Relaxed structures from a DFT study of interstitial N in HfO2 (Pca21)

They can include metastable forms and reference structures, such as a clean host or a free molecule. Learned potentials proposed many of the starting structures, and made any amorphous part.

A periodic cell (Hf32NO64, charge -3), relaxed in HSE06:
97
Lattice="10.4923 0 0 5.2462 -10.0601 0 5.2462 0 -10.1175" pbc="T T T"
Hf 13.327 -6.228 -10.08
Hf 18.538 -6.208 -10.111
Hf 15.806 -3.699 -9.94
O 14.769 -5.176 -8.983
O 6.694 -0.166 -8.955
O 11.927 -0.231 -8.955
O 14.564 -9.877 -8.894
O 19.782 -9.91 -8.893
O 12.026 -5.137 -8.864
O 9.377 -4.873 -8.866
N 14.258 -2.666 -8.901
O 17.282 -5.182 -8.83
O 11.228 -7.87 -8.377
O 16.516 -7.918 -8.385
O 13.855 -7.285 -8.291
O 8.613 -7.242 -8.303
O 11.236 -2.83 -8.335
O 8.652 -2.166 -8.338
O 6.116 -2.819 -8.193
Hf 18.23 -8.994 -7.614
Hf 12.935 -8.94 -7.636
Hf 15.671 -6.272 -7.605
Hf 10.387 -6.214 -7.596
Hf 7.79 -3.849 -7.591
Hf 10.375 -1.129 -7.632
Hf 13.003 -3.582 -7.517
Hf 4.874 -1.288 -7.55
O 13.331 -1.51 -7.133
O 14.319 -9.867 -6.375
O 14.394 -4.787 -6.401
O 6.474 -0.222 -6.389
O 11.607 -0.037 -6.352
O 9.194 -9.675 -6.269
O 6.525 -5.244 -6.336
O 11.742 -5.215 -6.343
O 9.141 -4.843 -6.334
O 12.432 -7.879 -5.818
O 7.169 -7.849 -5.817
O 15.041 -7.159 -5.784
O 9.861 -7.144 -5.766
O 9.856 -2.159 -5.826
O 7.251 -2.925 -5.749
O 4.678 -2.14 -5.618
O 12.455 -3 -5.519
Hf 10.713 -8.89 -5.081
Hf 15.9 -8.828 -5.067
Hf 8.091 -6.225 -5.083
Hf 13.293 -6.146 -5.123
Hf 5.47 -3.903 -5.073
Hf 10.673 -3.876 -5.051
Hf 8.041 -1.177 -5.137
Hf 13.326 -1.175 -5.104
O 14.515 -9.85 -3.864
O 6.686 -0.195 -3.857
O 11.926 -0.168 -3.867
O 9.312 -9.9 -3.799
O 11.907 -5.255 -3.793
O 6.681 -5.247 -3.811
O 9.299 -4.856 -3.792
O 14.536 -4.853 -3.83
O 8.578 -2.177 -3.365
O 11.215 -7.894 -3.251
O 8.591 -7.23 -3.296
O 13.835 -7.205 -3.298
O 5.959 -2.908 -3.269
O 11.189 -2.885 -3.253
O 5.963 -7.893 -3.249
O 3.315 -2.176 -3.19
Hf 10.344 -1.155 -2.653
Hf 7.734 -8.902 -2.552
Hf 12.953 -8.89 -2.563
Hf 7.734 -3.862 -2.564
Hf 5.088 -1.226 -2.558
Hf 5.072 -6.205 -2.537
Hf 10.343 -6.199 -2.492
Hf 12.9 -3.861 -2.504
O 6.452 -0.165 -1.362
O 9.086 -9.91 -1.291
O 14.369 -9.869 -1.321
O 6.449 -5.239 -1.279
O 11.709 -5.247 -1.254
O 9.023 -4.886 -1.285
O 3.838 -4.846 -1.276
O 1.224 -0.203 -1.345
O 9.811 -2.206 -1.034
O 7.117 -2.824 -0.867
O 7.186 -7.915 -0.752
O 12.446 -7.895 -0.754
O 9.786 -7.286 -0.793
O 4.557 -7.21 -0.749
O 1.908 -2.863 -0.692
O 4.569 -2.19 -0.728
Hf 10.703 -8.931 -0.058
Hf 8.167 -1.289 -0.066
Hf 5.446 -8.914 -0.049
Hf 5.481 -3.874 -0.014
Hf 2.813 -1.195 -0.025

A periodic cell (Hf32NO64, charge -2, net moment 1 μB), relaxed in HSE06:
97
Lattice="10.4923 0 0 5.2462 -10.0601 0 5.2462 0 -10.1175" pbc="T T T"
Hf 13.322 -6.218 -10.084
Hf 18.549 -6.212 -10.113
Hf 15.873 -3.764 -10.018
O 14.553 -9.873 -8.894
O 19.777 -9.895 -8.907
O 11.994 -5.163 -8.854
O 14.702 -5.063 -8.923
O 9.355 -4.865 -8.867
N 14.146 -2.575 -8.859
O 6.674 -0.185 -8.923
O 11.914 -0.216 -8.95
O 17.254 -5.2 -8.841
O 11.232 -7.88 -8.361
O 16.506 -7.915 -8.369
O 13.858 -7.26 -8.297
O 8.614 -7.231 -8.309
O 11.216 -2.854 -8.314
O 8.636 -2.164 -8.331
O 6.088 -2.846 -8.242
Hf 18.236 -8.971 -7.623
Hf 12.95 -8.928 -7.626
Hf 15.653 -6.254 -7.599
Hf 10.38 -6.21 -7.597
Hf 7.78 -3.858 -7.592
Hf 4.959 -1.25 -7.573
Hf 10.369 -1.145 -7.627
Hf 12.98 -3.685 -7.508
O 13.394 -1.594 -7.246
O 14.348 -9.868 -6.372
O 14.393 -4.802 -6.367
O 6.494 -0.219 -6.383
O 9.201 -9.706 -6.3
O 6.524 -5.243 -6.336
O 11.745 -5.231 -6.331
O 9.14 -4.846 -6.332
O 11.667 -0.098 -6.349
O 7.185 -7.87 -5.817
O 12.445 -7.892 -5.806
O 9.857 -7.153 -5.767
O 15.055 -7.172 -5.78
O 7.251 -2.915 -5.76
O 9.855 -2.162 -5.813
O 4.696 -2.13 -5.643
O 12.45 -2.997 -5.546
Hf 10.71 -8.89 -5.084
Hf 15.922 -8.856 -5.075
Hf 8.087 -6.226 -5.08
Hf 13.306 -6.169 -5.1
Hf 5.474 -3.894 -5.069
Hf 8.057 -1.177 -5.122
Hf 13.341 -1.188 -5.145
Hf 10.669 -3.879 -5.043
O 14.527 -9.858 -3.859
O 6.684 -0.196 -3.85
O 11.934 -0.192 -3.865
O 9.306 -9.896 -3.816
O 11.913 -5.259 -3.781
O 6.683 -5.246 -3.805
O 9.295 -4.857 -3.785
O 14.543 -4.849 -3.817
O 5.969 -7.902 -3.255
O 8.595 -7.224 -3.281
O 13.842 -7.2 -3.286
O 5.965 -2.9 -3.267
O 8.585 -2.172 -3.333
O 11.211 -7.895 -3.249
O 11.189 -2.893 -3.236
O 3.324 -2.172 -3.225
Hf 7.732 -8.91 -2.564
Hf 12.954 -8.879 -2.579
Hf 7.728 -3.858 -2.552
Hf 5.085 -1.214 -2.569
Hf 10.352 -1.164 -2.629
Hf 5.087 -6.207 -2.537
Hf 10.339 -6.2 -2.503
Hf 12.929 -3.856 -2.525
O 9.099 -9.894 -1.296
O 14.37 -9.857 -1.335
O 6.459 -5.229 -1.273
O 3.837 -4.853 -1.276
O 9.046 -4.862 -1.266
O 1.235 -0.202 -1.33
O 6.466 -0.168 -1.349
O 11.683 -5.203 -1.237
O 9.818 -2.194 -0.945
O 12.442 -7.888 -0.759
O 9.797 -7.245 -0.763
O 7.126 -2.815 -0.848
O 7.195 -7.91 -0.746
O 4.567 -7.207 -0.741
O 1.932 -2.866 -0.699
O 4.564 -2.181 -0.735
Hf 10.693 -8.911 -0.053
Hf 8.101 -1.189 -0.111
Hf 5.454 -8.906 -0.042
Hf 5.471 -3.862 -0.01
Hf 2.817 -1.184 -0.023

A periodic cell (Hf32NO64, charge +3), relaxed in DD-RSH-CAM:
97
Lattice="10.4923 0 0 5.2462 -10.0601 0 5.2462 0 -10.1175" pbc="T T T"
Hf 18.541 -6.234 -10.104
Hf 10.578 -3.816 -10.078
Hf 15.964 -3.814 -10.11
Hf 8.063 -1.181 -10.095
Hf 13.291 -1.226 -10.108
Hf 15.989 -9.039 -10.044
Hf 10.559 -8.945 -10.015
N 14.051 -7.912 -9.969
O 17.17 -5.226 -8.855
O 14.513 -4.826 -8.852
O 14.538 -9.998 -8.775
O 19.756 -9.915 -8.826
O 11.874 -5.154 -8.803
O 9.282 -4.898 -8.846
O 6.645 -0.223 -8.839
O 11.914 -0.194 -8.838
O 13.778 -7.347 -8.739
O 8.586 -2.249 -8.354
O 11.226 -7.902 -8.308
O 16.421 -7.896 -8.303
O 8.592 -7.262 -8.336
O 5.954 -2.888 -8.291
O 11.187 -2.847 -8.306
O 13.812 -2.181 -8.291
Hf 10.303 -6.236 -7.55
Hf 15.654 -6.163 -7.578
Hf 7.713 -3.868 -7.563
Hf 5.05 -1.23 -7.559
Hf 12.879 -9.022 -7.501
Hf 18.175 -8.892 -7.536
Hf 12.92 -3.809 -7.514
Hf 10.306 -1.224 -7.514
O 9.063 -9.892 -6.311
O 14.283 -9.92 -6.264
O 6.442 -5.236 -6.321
O 11.692 -5.221 -6.306
O 9.06 -4.883 -6.32
O 14.32 -4.885 -6.349
O 6.434 -0.204 -6.312
O 11.664 -0.172 -6.299
O 14.951 -7.269 -5.932
O 7.125 -7.883 -5.76
O 12.368 -7.876 -5.834
O 9.75 -7.223 -5.768
O 7.142 -2.873 -5.766
O 12.365 -2.844 -5.773
O 4.498 -2.203 -5.787
O 9.731 -2.213 -5.768
Hf 13.277 -6.215 -5.069
Hf 5.398 -3.86 -5.051
Hf 13.266 -1.18 -5.053
Hf 10.651 -8.878 -5.043
Hf 15.872 -8.882 -5.036
Hf 8.025 -6.218 -5.027
Hf 10.642 -3.857 -5.05
Hf 8.021 -1.204 -4.997
O 9.254 -9.865 -3.806
O 14.536 -9.881 -3.756
O 6.635 -5.21 -3.798
O 11.884 -5.223 -3.795
O 14.497 -4.853 -3.813
O 9.26 -4.837 -3.82
O 6.638 -0.163 -3.786
O 11.895 -0.201 -3.789
O 13.853 -7.246 -3.305
O 5.96 -2.838 -3.272
O 3.336 -2.175 -3.264
O 6.013 -7.867 -3.227
O 11.202 -7.866 -3.246
O 8.617 -7.188 -3.197
O 11.191 -2.857 -3.243
O 8.59 -2.145 -3.206
Hf 7.748 -8.938 -2.618
Hf 10.37 -6.131 -2.62
Hf 7.674 -3.806 -2.584
Hf 12.947 -8.901 -2.511
Hf 5.043 -6.209 -2.547
Hf 12.943 -3.846 -2.53
Hf 5.068 -1.171 -2.542
Hf 10.349 -1.151 -2.486
O 9.12 -9.884 -1.288
O 6.416 -5.186 -1.287
O 11.685 -5.239 -1.255
O 3.808 -4.875 -1.266
O 9.143 -4.735 -1.338
O 6.491 -0.268 -1.255
O 14.315 -9.879 -1.232
O 1.236 -0.016 -1.243
O 1.913 -2.827 -0.751
O 12.366 -7.905 -0.727
O 4.624 -7.235 -0.73
O 7.199 -2.961 -0.663
O 4.536 -2.168 -0.749
O 9.826 -2.124 -0.672
O 7.632 -7.779 -0.575
O 9.736 -7.081 -0.457
Hf 7.948 -5.724 -0.048

A periodic cell (Hf32NO64, charge +2, net moment 1 μB), relaxed in DD-RSH-CAM:
97
Lattice="10.4923 0 0 5.2462 -10.0601 0 5.2462 0 -10.1175" pbc="T T T"
Hf 13.29 -6.228 -10.114
Hf 10.661 -3.869 -10.098
Hf 8.046 -1.177 -10.11
O 19.734 -9.948 -8.935
O 11.864 -0.261 -8.861
O 6.629 -0.017 -8.897
O 14.549 -9.885 -8.841
O 11.898 -5.268 -8.785
O 17.169 -5.25 -8.846
O 9.226 -4.885 -8.838
O 14.536 -4.866 -8.844
N 10.231 -7.848 -8.632
O 5.96 -2.828 -8.35
O 16.571 -7.86 -8.338
O 8.993 -7.413 -8.295
O 13.795 -7.244 -8.308
O 11.171 -2.945 -8.258
O 8.562 -2.151 -8.294
O 13.822 -2.179 -8.322
Hf 18.115 -9.037 -7.56
O 11.014 -7.899 -7.609
Hf 15.58 -6.208 -7.572
Hf 7.648 -3.827 -7.593
Hf 13.001 -3.835 -7.555
Hf 5.088 -1.157 -7.602
Hf 10.322 -1.229 -7.579
Hf 13.055 -8.95 -7.527
Hf 10.356 -5.861 -7.364
O 9.127 -9.845 -6.354
O 14.371 -9.9 -6.326
O 6.465 -5.206 -6.324
O 14.355 -4.851 -6.314
O 9.074 -4.74 -6.285
O 6.497 -0.196 -6.346
O 11.726 -0.189 -6.344
O 11.769 -5.116 -6.22
O 7.203 -7.881 -5.827
O 15.062 -7.213 -5.802
O 7.153 -2.846 -5.799
O 12.428 -2.811 -5.766
O 4.553 -2.167 -5.819
O 12.488 -7.912 -5.7
O 9.808 -2.14 -5.737
O 9.815 -7.035 -5.613
Hf 10.695 -8.828 -5.074
Hf 15.931 -8.881 -5.04
Hf 8.026 -6.204 -4.997
Hf 13.327 -6.199 -5.009
Hf 5.429 -3.836 -5.043
Hf 8.026 -1.177 -5.05
Hf 13.339 -1.166 -5.045
Hf 10.69 -3.777 -4.949
O 14.529 -9.872 -3.827
O 9.305 -9.847 -3.804
O 6.662 -5.197 -3.77
O 11.933 -5.198 -3.751
O 9.284 -4.823 -3.762
O 14.554 -4.838 -3.781
O 6.656 -0.165 -3.809
O 11.925 -0.176 -3.836
O 5.975 -7.901 -3.258
O 13.847 -7.197 -3.27
O 5.981 -2.836 -3.253
O 3.364 -2.163 -3.265
O 8.59 -2.196 -3.274
O 11.201 -7.881 -3.24
O 8.554 -7.183 -3.203
O 11.246 -2.85 -3.214
Hf 12.933 -8.86 -2.558
Hf 10.306 -1.194 -2.586
Hf 7.733 -8.902 -2.537
Hf 5.098 -6.216 -2.528
Hf 10.318 -6.201 -2.528
Hf 7.705 -3.864 -2.505
Hf 12.99 -3.836 -2.512
Hf 5.096 -1.163 -2.526
O 9.092 -9.882 -1.257
O 14.317 -9.931 -1.35
O 11.727 -5.23 -1.258
O 3.855 -4.849 -1.262
O 1.255 -0.277 -1.346
O 6.474 -0.183 -1.27
O 6.459 -5.237 -1.229
O 9.092 -4.857 -1.25
O 4.448 -7.261 -0.846
O 9.778 -2.192 -0.757
O 7.098 -7.909 -0.705
O 12.408 -7.89 -0.724
O 9.771 -7.222 -0.716
O 1.937 -2.885 -0.694
O 7.143 -2.894 -0.696
O 4.537 -2.183 -0.711
Hf 5.347 -9.014 -0.266
Hf 13.252 -6.159 -0.098
Hf 10.673 -8.893 -0.007
Hf 10.656 -3.856 -0.006
Hf 8.03 -1.213 -0.023

A periodic cell (Hf32NO64, charge +1), relaxed in DD-RSH-CAM:
97
Lattice="10.4923 0 0 5.2462 -10.0601 0 5.2462 0 -10.1175" pbc="T T T"
Hf 15.915 -8.891 -10.116
Hf 13.275 -6.221 -10.112
Hf 10.662 -3.865 -10.089
Hf 15.909 -3.859 -10.116
Hf 8.042 -1.169 -10.106
O 19.756 -9.937 -8.92
O 11.885 -0.237 -8.856
O 6.637 -0.039 -8.888
O 14.544 -9.882 -8.839
O 11.938 -5.209 -8.794
O 17.182 -5.247 -8.844
O 9.248 -4.871 -8.847
O 14.556 -4.873 -8.847
N 10.311 -7.589 -8.706
O 8.89 -7.416 -8.353
O 16.551 -7.869 -8.331
O 13.775 -7.233 -8.301
O 11.188 -2.904 -8.272
O 5.972 -2.831 -8.342
O 8.568 -2.151 -8.296
O 13.837 -2.18 -8.323
Hf 18.157 -9.011 -7.571
O 10.99 -7.98 -7.559
Hf 15.588 -6.211 -7.576
Hf 7.682 -3.844 -7.588
Hf 13.003 -3.834 -7.557
Hf 5.099 -1.15 -7.6
Hf 10.326 -1.21 -7.577
Hf 13.014 -8.934 -7.522
Hf 10.379 -5.969 -7.403
O 9.115 -9.869 -6.341
O 14.359 -9.896 -6.324
O 6.468 -5.209 -6.328
O 9.079 -4.785 -6.303
O 14.365 -4.849 -6.322
O 6.506 -0.229 -6.324
O 11.727 -0.188 -6.338
O 11.781 -5.146 -6.243
O 7.204 -7.885 -5.824
O 15.061 -7.213 -5.806
O 7.165 -2.864 -5.786
O 12.425 -2.825 -5.765
O 4.55 -2.172 -5.813
O 12.497 -7.939 -5.671
O 9.802 -2.156 -5.749
O 9.812 -7.051 -5.578
Hf 10.687 -8.837 -5.085
Hf 5.43 -3.84 -5.052
Hf 15.93 -8.886 -5.049
Hf 8.031 -6.204 -5.007
Hf 13.321 -6.199 -5.03
Hf 10.684 -3.809 -4.985
Hf 8.03 -1.181 -5.044
Hf 13.327 -1.171 -5.041
O 9.303 -9.854 -3.8
O 14.542 -9.881 -3.815
O 6.66 -5.194 -3.777
O 11.926 -5.203 -3.76
O 9.284 -4.824 -3.766
O 14.544 -4.838 -3.79
O 6.662 -0.165 -3.796
O 11.925 -0.175 -3.822
O 5.979 -7.892 -3.276
O 13.841 -7.196 -3.291
O 5.974 -2.838 -3.255
O 3.358 -2.164 -3.257
O 8.586 -2.19 -3.259
O 11.195 -7.891 -3.229
O 8.547 -7.173 -3.186
O 11.236 -2.859 -3.233
Hf 12.939 -8.855 -2.55
Hf 10.318 -1.199 -2.573
Hf 7.722 -8.893 -2.526
Hf 5.09 -6.212 -2.542
Hf 10.319 -6.206 -2.524
Hf 7.704 -3.863 -2.508
Hf 12.978 -3.842 -2.515
Hf 5.097 -1.162 -2.524
O 9.085 -9.88 -1.257
O 14.312 -9.936 -1.329
O 11.724 -5.227 -1.252
O 3.847 -4.857 -1.265
O 1.24 -0.255 -1.326
O 6.465 -0.179 -1.263
O 6.447 -5.234 -1.234
O 9.084 -4.857 -1.249
O 4.418 -7.289 -0.907
O 7.089 -7.905 -0.7
O 12.395 -7.887 -0.725
O 9.765 -7.217 -0.707
O 1.934 -2.876 -0.704
O 7.147 -2.885 -0.708
O 4.538 -2.178 -0.71
O 9.782 -2.194 -0.75
Hf 5.32 -8.989 -0.214
Hf 13.279 -6.176 -0.068
Hf 8.031 -1.211 -0.012

A periodic cell (Hf32NO64, net moment 1 μB), relaxed in DD-RSH-CAM:
97
Lattice="10.4923 0 0 5.2462 -10.0601 0 5.2462 0 -10.1175" pbc="T T T"
Hf 15.912 -8.886 -10.107
Hf 18.543 -6.224 -10.099
Hf 10.642 -3.857 -10.095
Hf 15.947 -3.848 -10.109
Hf 13.246 -1.216 -10.087
Hf 10.522 -9 -10.036
Hf 13.378 -6.092 -9.997
O 14.488 -9.86 -8.87
O 11.871 -0.196 -8.86
O 19.707 -9.944 -8.812
O 11.904 -5.212 -8.816
O 17.178 -5.222 -8.847
O 9.287 -4.87 -8.84
O 14.567 -4.823 -8.823
O 6.597 -0.261 -8.846
O 16.443 -7.91 -8.291
O 8.574 -7.235 -8.322
O 5.967 -2.892 -8.29
O 11.206 -2.857 -8.303
O 8.58 -2.186 -8.339
O 13.816 -2.204 -8.282
O 11.081 -8.014 -8.108
O 13.836 -7.128 -8.134
Hf 12.913 -8.871 -7.589
Hf 18.18 -8.911 -7.569
Hf 10.322 -6.232 -7.556
Hf 7.716 -3.865 -7.57
Hf 5.085 -1.217 -7.557
Hf 10.301 -1.183 -7.592
Hf 15.6 -6.22 -7.539
Hf 12.941 -3.871 -7.537
O 9.083 -9.912 -6.32
O 14.313 -9.893 -6.335
O 6.477 -5.224 -6.3
O 11.703 -5.239 -6.295
O 9.087 -4.872 -6.313
O 14.34 -4.853 -6.291
O 6.467 -0.207 -6.31
O 11.701 -0.214 -6.348
O 7.17 -7.925 -5.788
O 9.789 -7.212 -5.775
O 7.164 -2.872 -5.775
O 12.396 -2.895 -5.764
O 4.542 -2.216 -5.777
O 9.778 -2.197 -5.792
O 12.438 -7.925 -5.725
O 15.063 -7.2 -5.735
Hf 10.676 -8.89 -5.066
Hf 15.892 -8.915 -5.078
Hf 13.298 -1.229 -5.082
Hf 8.055 -6.24 -5.046
Hf 13.309 -6.227 -5.029
Hf 5.428 -3.888 -5.031
Hf 10.65 -3.88 -5.03
Hf 8.037 -1.19 -5.048
O 9.297 -9.935 -3.831
O 14.533 -9.903 -3.788
O 6.683 -5.244 -3.767
O 11.919 -5.232 -3.777
O 9.286 -4.886 -3.78
O 14.559 -4.883 -3.765
O 11.89 -0.266 -3.847
O 6.663 -0.201 -3.789
O 5.975 -7.925 -3.339
O 8.665 -7.287 -3.349
O 5.97 -2.869 -3.254
O 3.34 -2.2 -3.261
O 11.218 -7.91 -3.232
O 13.849 -7.224 -3.218
O 11.198 -2.889 -3.233
O 8.593 -2.195 -3.245
Hf 7.738 -8.989 -2.712
Hf 12.945 -8.904 -2.521
Hf 5.128 -6.253 -2.505
Hf 10.336 -6.227 -2.504
Hf 7.702 -3.873 -2.508
Hf 12.965 -3.883 -2.515
Hf 5.089 -1.202 -2.522
Hf 10.321 -1.203 -2.511
O 9.053 -9.859 -1.301
O 7.358 -7.532 -1.261
O 11.73 -5.218 -1.254
O 9.13 -4.808 -1.266
O 6.437 -0.192 -1.263
O 1.199 -0.079 -1.298
O 14.289 -9.926 -1.247
O 6.44 -5.152 -1.242
O 3.838 -4.88 -1.246
O 12.432 -7.913 -0.71
O 4.603 -7.251 -0.702
O 7.156 -2.863 -0.718
O 1.909 -2.827 -0.745
O 4.527 -2.17 -0.727
O 9.801 -2.156 -0.684
O 9.843 -7.16 -0.644
N 7.144 -7.931 -0.016
Hf 2.779 -1.145 -0.003

A periodic cell (Hf32NO64, charge -1), relaxed in DD-RSH-CAM:
97
Lattice="10.4923 0 0 5.2462 -10.0601 0 5.2462 0 -10.1175" pbc="T T T"
Hf 13.277 -6.203 -10.093
Hf 18.519 -6.217 -10.107
Hf 10.659 -3.855 -10.111
Hf 15.896 -3.843 -10.098
O 14.508 -9.877 -8.877
O 19.737 -9.863 -8.894
O 17.17 -5.208 -8.854
O 9.285 -4.862 -8.862
O 14.573 -4.916 -8.874
O 6.635 -0.171 -8.886
O 11.861 -0.181 -8.939
O 11.92 -5.184 -8.844
N 13.93 -2.318 -8.552
O 11.199 -7.877 -8.335
O 16.455 -7.896 -8.345
O 8.572 -7.222 -8.31
O 13.823 -7.225 -8.315
O 11.166 -2.871 -8.301
O 6.012 -2.839 -8.323
O 8.59 -2.168 -8.326
Hf 12.931 -8.905 -7.6
Hf 18.193 -8.946 -7.612
Hf 10.316 -6.211 -7.582
Hf 15.578 -6.225 -7.597
Hf 7.703 -3.849 -7.59
Hf 5.004 -1.183 -7.579
Hf 10.327 -1.162 -7.609
Hf 12.915 -3.799 -7.504
O 13.331 -1.593 -7.435
O 14.323 -9.881 -6.355
O 6.476 -0.196 -6.353
O 9.151 -9.75 -6.291
O 6.453 -5.22 -6.336
O 11.682 -5.241 -6.312
O 9.071 -4.853 -6.328
O 14.325 -4.844 -6.332
O 11.671 -0.141 -6.336
O 7.147 -7.88 -5.806
O 12.403 -7.893 -5.795
O 9.797 -7.169 -5.765
O 15.016 -7.2 -5.794
O 7.178 -2.884 -5.78
O 9.798 -2.173 -5.799
O 4.6 -2.162 -5.731
O 12.397 -2.978 -5.589
Hf 10.662 -8.889 -5.07
Hf 15.899 -8.875 -5.067
Hf 8.035 -6.226 -5.068
Hf 13.268 -6.198 -5.068
Hf 5.422 -3.881 -5.056
Hf 8.031 -1.177 -5.088
Hf 13.307 -1.199 -5.125
Hf 10.626 -3.877 -5.033
O 9.274 -9.906 -3.808
O 14.518 -9.885 -3.836
O 6.648 -5.228 -3.799
O 11.885 -5.244 -3.779
O 9.258 -4.867 -3.783
O 14.518 -4.861 -3.803
O 6.654 -0.183 -3.832
O 11.907 -0.203 -3.833
O 5.945 -7.899 -3.26
O 11.187 -7.89 -3.254
O 8.57 -7.227 -3.271
O 13.823 -7.209 -3.277
O 5.942 -2.874 -3.273
O 3.313 -2.183 -3.266
O 8.562 -2.175 -3.284
O 11.157 -2.895 -3.215
Hf 12.926 -8.878 -2.565
Hf 5.054 -1.198 -2.55
Hf 10.322 -1.179 -2.567
Hf 7.693 -8.907 -2.546
Hf 5.065 -6.21 -2.525
Hf 10.305 -6.211 -2.515
Hf 7.687 -3.856 -2.535
Hf 12.922 -3.858 -2.536
O 9.061 -9.893 -1.282
O 14.333 -9.859 -1.324
O 6.436 -5.212 -1.263
O 11.672 -5.208 -1.254
O 3.809 -4.86 -1.275
O 9.045 -4.853 -1.264
O 1.197 -0.189 -1.294
O 6.431 -0.16 -1.33
O 12.397 -7.886 -0.751
O 7.105 -2.824 -0.803
O 9.761 -2.187 -0.799
O 7.151 -7.89 -0.741
O 4.526 -7.204 -0.733
O 9.764 -7.21 -0.739
O 1.905 -2.858 -0.734
O 4.519 -2.18 -0.736
Hf 8.025 -1.147 -0.118
Hf 5.415 -8.886 -0.014
Hf 10.645 -8.892 -0.024
Hf 2.774 -1.182 -0.001

A periodic cell (Hf32NO64, charge -3), relaxed in DD-RSH-CAM:
97
Lattice="10.4923 0 0 5.2462 -10.0601 0 5.2462 0 -10.1175" pbc="T T T"
Hf 13.325 -6.232 -10.076
Hf 18.536 -6.209 -10.107
Hf 15.807 -3.696 -9.94
O 14.779 -5.184 -8.988
O 11.932 -0.216 -8.951
O 6.707 -0.148 -8.955
O 14.573 -9.888 -8.893
O 19.788 -9.92 -8.886
O 12.033 -5.129 -8.866
O 9.384 -4.882 -8.866
N 14.257 -2.673 -8.896
O 17.287 -5.172 -8.83
O 11.236 -7.861 -8.383
O 16.525 -7.909 -8.393
O 13.865 -7.291 -8.304
O 8.622 -7.247 -8.315
O 11.246 -2.821 -8.342
O 8.661 -2.174 -8.347
O 6.124 -2.81 -8.206
Hf 18.234 -8.986 -7.608
Hf 12.939 -8.933 -7.626
Hf 15.673 -6.275 -7.597
Hf 10.388 -6.214 -7.587
Hf 7.789 -3.846 -7.584
Hf 10.375 -1.13 -7.625
Hf 12.997 -3.581 -7.503
Hf 4.875 -1.29 -7.54
O 13.333 -1.512 -7.122
O 14.312 -9.879 -6.375
O 14.385 -4.798 -6.399
O 6.469 -0.211 -6.387
O 11.604 -0.03 -6.356
O 9.19 -9.682 -6.263
O 6.517 -5.234 -6.335
O 11.734 -5.21 -6.337
O 9.133 -4.851 -6.332
O 12.421 -7.872 -5.827
O 7.161 -7.841 -5.828
O 9.851 -7.151 -5.775
O 15.031 -7.17 -5.792
O 7.243 -2.915 -5.758
O 9.849 -2.167 -5.836
O 4.673 -2.15 -5.623
O 12.443 -2.996 -5.521
Hf 10.709 -8.889 -5.076
Hf 15.9 -8.829 -5.062
Hf 8.087 -6.226 -5.079
Hf 13.29 -6.152 -5.114
Hf 5.471 -3.904 -5.064
Hf 8.04 -1.178 -5.128
Hf 13.328 -1.182 -5.099
Hf 10.668 -3.876 -5.043
O 14.525 -9.861 -3.861
O 6.694 -0.185 -3.856
O 11.933 -0.161 -3.867
O 9.321 -9.912 -3.796
O 6.691 -5.236 -3.808
O 11.914 -5.243 -3.792
O 9.305 -4.868 -3.788
O 14.545 -4.867 -3.83
O 8.587 -2.186 -3.374
O 5.974 -7.885 -3.26
O 11.223 -7.888 -3.261
O 8.599 -7.24 -3.308
O 13.844 -7.214 -3.306
O 5.969 -2.899 -3.277
O 11.196 -2.878 -3.256
O 3.325 -2.186 -3.198
Hf 12.954 -8.887 -2.559
Hf 7.737 -3.859 -2.559
Hf 5.088 -1.227 -2.55
Hf 10.346 -1.158 -2.644
Hf 7.737 -8.902 -2.548
Hf 5.074 -6.209 -2.533
Hf 10.347 -6.205 -2.491
Hf 12.903 -3.86 -2.5
O 6.442 -0.151 -1.362
O 9.078 -9.92 -1.288
O 14.361 -9.88 -1.318
O 6.44 -5.224 -1.281
O 11.702 -5.236 -1.256
O 3.83 -4.858 -1.276
O 9.017 -4.901 -1.287
O 1.215 -0.19 -1.343
O 9.797 -2.216 -1.038
O 7.111 -2.816 -0.871
O 7.176 -7.907 -0.763
O 12.437 -7.886 -0.762
O 9.778 -7.291 -0.803
O 4.549 -7.218 -0.758
O 1.9 -2.852 -0.702
O 4.56 -2.199 -0.735
Hf 10.702 -8.925 -0.053
Hf 8.163 -1.289 -0.057
Hf 5.443 -8.91 -0.041
Hf 5.478 -3.873 -0.009
Hf 2.813 -1.196 -0.019
